Relaxed structures: Pt3Si

The amount of Fe in Pt3Si was varied, by putting it in place of one Pt atom (site 1 of 3) in cells of 32 and 8 atoms. In each cell the atoms and the lattice relaxed.

Pt3Si (C2/m), relaxed in PBEsol:
{"group": "C2/m", "cell": {"a": 7.704, "b": 7.776, "c": 5.379, "beta": 133.53}, "sites": [["Pt", "4g", 0, 0.1861, 0], ["Pt", "4h", 0, 0.2717, 0.5], ["Pt", "4i", 0.2151, 0.5, 0.3675], ["Si", "4i", 0.2175, 0.5, 0.9328]]}

Fe substituting for Pt (site 1 of 3) in Pt3Si (C2/m), 4.17% Fe, spin-polarized, relaxed in PBEsol:
32
Lattice="0 7.7096 0 -0.3148 0 -7.7334 -7.6011 3.8548 3.9" pbc="T T T"
Pt -2.184 5.618 -5.784
Pt -2.186 2.047 -5.738
Pt -0.415 7.686 -5.288
Pt -4.291 3.838 -5.245
Si -2.087 3.834 -4.075
Si -5.95 7.775 -4.039
Pt -4.037 6.335 -3.85
Fe -4.037 9.157 -3.85
Si -2.124 7.775 -3.661
Si -5.986 3.834 -3.625
Pt -3.782 3.838 -2.455
Pt -7.659 7.686 -2.412
Pt -2.036 1.785 -1.961
Pt -5.888 9.756 -1.963
Pt -5.89 5.618 -1.916
Pt -2.023 5.94 -1.948
Pt -0.272 3.854 -1.405
Pt -4.146 7.725 -1.435
Si -5.818 3.843 -0.226
Si -1.962 7.71 -0.239
Pt -0.015 1.417 0.002
Pt -3.879 2.428 0.017
Pt -3.879 5.289 0.017
Pt -7.736 6.274 0.039
Pt -0.022 6.274 -0.005
Pt -7.743 9.126 0.032
Si -1.94 3.843 0.259
Si -5.796 7.71 0.273
Pt -7.486 3.854 1.438
Pt -3.613 7.725 1.468
Pt -5.736 5.94 1.982
Pt -5.723 9.495 1.994

Fe substituting for Pt (site 1 of 3) in Pt3Si (C2/m), 4.17% Fe, spin-polarized, relaxed in r2SCAN:
32
Lattice="0 7.8155 0 -0.3464 0 -7.8304 -7.557 3.9078 3.9161" pbc="T T T"
Pt -2.202 5.675 -5.856
Pt -2.207 2.085 -5.808
Pt -4.34 3.915 -5.306
Pt -0.464 7.794 -5.331
Si -2.092 3.89 -4.187
Si -5.996 7.825 -4.193
Pt -4.038 6.504 -3.915
Fe -4.038 9.357 -3.915
Si -5.985 3.89 -3.643
Si -2.081 7.825 -3.637
Pt -3.736 3.915 -2.524
Pt -7.612 7.794 -2.499
Pt -2.047 1.776 -2.026
Pt -5.875 5.675 -1.974
Pt -2.016 6.041 -1.968
Pt -5.869 9.901 -2.021
Pt -0.346 3.903 -1.391
Pt -4.176 7.816 -1.426
Si -5.784 3.889 -0.326
Si -1.951 7.822 -0.305
Pt -0.021 1.415 -0.005
Pt -3.865 2.474 0
Pt -3.865 5.333 0
Pt -7.707 6.383 -0.002
Pt -0.023 6.383 0.003
Pt -7.709 9.23 0.005
Si -1.946 3.889 0.327
Si -5.78 7.822 0.306
Pt -7.384 3.903 1.392
Pt -3.554 7.816 1.427
Pt -5.714 6.041 1.969
Pt -5.684 9.592 2.027

Fe substituting for Pt (site 1 of 3) in Pt3Si (C2/m), 4.17% Fe, spin-polarized, relaxed in HSE06 (doubtful):
32
Lattice="0 7.7953 0 -0.3298 0 -7.7906 -7.5623 3.8976 3.9124" pbc="T T T"
Pt -0.34 6.353 -7.779
Pt -2.186 2.106 -5.805
Pt -2.191 5.668 -5.819
Pt -4.326 3.912 -5.277
Pt -0.45 7.79 -5.312
Si -6.032 7.746 -4.167
Si -2.08 3.883 -4.148
Pt -4.029 6.495 -3.887
Fe -4.029 9.344 -3.887
Si -5.977 3.883 -3.626
Si -2.025 7.746 -3.607
Pt -3.731 3.912 -2.496
Pt -7.607 7.79 -2.462
Pt -2.04 1.743 -2.028
Pt -5.866 5.668 -1.955
Pt -5.871 9.901 -1.968
Pt -2.011 6.027 -1.927
Pt -0.362 3.881 -1.404
Pt -4.162 7.804 -1.423
Si -5.773 3.895 -0.29
Si -1.94 7.805 -0.261
Pt -0.011 1.417 -0.012
Pt -3.864 2.465 0.009
Pt -3.864 5.334 0.009
Pt -7.717 6.353 0.006
Pt -7.716 9.212 0.029
Si -1.955 3.895 0.307
Si -5.787 7.805 0.278
Pt -7.365 3.881 1.421
Pt -3.565 7.804 1.44
Pt -5.717 6.027 1.944
Pt -5.688 9.539 2.045

Fe substituting for Pt (site 1 of 3) in Pt3Si (C2/m), 16.7% Fe, spin-polarized, relaxed in PBEsol:
8
Lattice="-3.8379 0 3.8777 3.9247 -3.7559 -0.0901 3.9247 3.7559 -0.0901" pbc="T T T"
Fe 3.925 -2.381 -0.09
Pt 3.925 2.424 -0.09
Si 1.942 0.098 -0.044
Pt 3.957 -0.053 1.297
Pt 2.006 -1.943 1.849
Pt 2.006 1.811 1.849
Pt 0.054 -0.053 2.4
Si 2.07 0.098 3.741
